Relaxed structures: HfGe2SiO8

In HfGe2SiO8, one Ge atom in 6 (site 1 of 2) was replaced by Ga or In. All runs used one cell of 36 atoms, in which the atoms and the lattice relaxed.

HfGe2SiO8 (Pmmm), relaxed in PBE (VASP):
{"group": "Pmmm", "cell": {"a": 2.939, "b": 6.367, "c": 6.5}, "sites": [["Ge", "1a", 0, 0, 0], ["Ge", "1f", 0.5, 0.5, 0], ["Hf", "1d", 0.5, 0, 0.5], ["O", "2m", 0, 0.3072, 0], ["O", "2n", 0, 0.2201, 0.5], ["O", "2s", 0.5, 0, 0.1841], ["O", "2t", 0.5, 0.5, 0.3163], ["Si", "1g", 0, 0.5, 0.5]]}

Ga substituting for Ge (site 1 of 2) in HfGe2SiO8 (Pmmm), 1 in 6, spin-polarized, relaxed in PBE (VASP):
{"group": "Pmmm", "cell": {"a": 6.358, "b": 6.546, "c": 8.844}, "sites": [["Ga", "1d", 0.5, 0, 0.5], ["Ge", "1a", 0, 0, 0], ["Ge", "2q", 0, 0, 0.3315], ["Ge", "2s", 0.5, 0, 0.1677], ["Hf", "1g", 0, 0.5, 0.5], ["Hf", "2r", 0, 0.5, 0.1665], ["O", "2i", 0.3085, 0, 0], ["O", "2k", 0.2214, 0.5, 0], ["O", "2n", 0, 0.1845, 0.5], ["O", "2p", 0.5, 0.3214, 0.5], ["O", "4u", 0, 0.1859, 0.1639], ["O", "4v", 0.5, 0.3181, 0.1668], ["O", "4w", 0.3027, 0, 0.3269], ["O", "4x", 0.2203, 0.5, 0.333], ["Si", "1f", 0.5, 0.5, 0], ["Si", "2t", 0.5, 0.5, 0.3369]]}

In substituting for Ge (site 1 of 2) in HfGe2SiO8 (Pmmm), 1 in 6, spin-polarized, relaxed in PBE (VASP):
36
Lattice="6.3697 0 0 0 -0.0037 -6.6713 0 8.9118 0.005" pbc="T T T"
Ge 6.359 0.054 -6.671
O 1.965 2.97 -6.661
O 4.384 2.97 -6.661
Ge 6.359 2.97 -6.661
Ge 6.359 5.886 -6.651
In 3.175 7.426 -6.657
O 1.882 5.755 -6.648
O 4.467 5.755 -6.648
Ge 3.175 4.414 -6.423
O 6.359 1.535 -5.413
O 6.359 4.394 -5.401
O 6.359 7.436 -5.437
O 3.175 4.429 -4.55
O 3.175 7.424 -4.466
O 3.175 1.476 -4.437
O 1.385 0.007 -3.316
O 4.964 0.007 -3.316
Hf 6.359 1.491 -3.339
O 1.402 2.972 -3.325
Si 3.175 2.972 -3.326
O 4.947 2.972 -3.325
Hf 6.359 4.453 -3.31
O 1.385 5.937 -3.335
O 4.964 5.937 -3.335
Si 3.175 5.991 -3.298
Hf 6.359 7.428 -3.323
Si 3.175 8.865 -3.345
O 3.175 4.47 -2.215
O 3.175 7.431 -2.178
O 3.175 1.514 -2.101
O 6.359 1.55 -1.249
O 6.359 4.409 -1.237
O 6.359 7.419 -1.208
Ge 3.175 1.53 -0.225
O 1.882 0.189 -0.002
O 4.467 0.189 -0.002
